Computed properties of PtCdAl4 (R-3m)

The starting structure is that of AuGa2 (Fm-3m), with Au replaced by equal parts of Pt and Cd and Ga replaced by Al in one ordered arrangement.

PBEsol: plane-wave DFT (VASP), gave the structure
PET-OMat-S: machine-learned potential, relaxed for itself

Computing times, on virtual CPUs of a shared server
Method | k-points | One run
PBEsol (VASP) | 10×10×10 | 90 s on 1 CPU
PET-OMat-S | n/a | under 1 s on 1 CPU
One run is the wall time to compute the 6-atom cell from scratch, at fixed geometry with those k-points, plus any analysis of its bands, orbitals and charges, which differs between methods.

The density of states is a broadened average over interpolated bands, and can be 20% or more from the value at the Fermi level itself.

The crystal is trigonal (R-3m). Its primitive cell in extended XYZ format, in Å:
6
Lattice="2.1294 3.6882 0 -2.1294 3.6882 0 0 -2.4588 7.1067" pbc="T T T"
Al 0 2.459 1.074
Al 0 0 2.811
Al 0 4.918 4.296
Al 0 2.459 6.033
Cd 0 0 0
Pt 0 2.459 3.553

Formation energy (eV/atom): PBEsol gives −0.353, PET-OMat-S gives −0.351
Volume per atom (Å³): PBEsol gives 18.60, PET-OMat-S gives 19.25
Bulk modulus (GPa): PET-OMat-S gives 85
Density of states at E_F (states/eV per atom): PBEsol gives 0.31

It has no band gap in PBEsol.

At 0 K, PET-OMat-S finds a vibration that is very soft or unstable.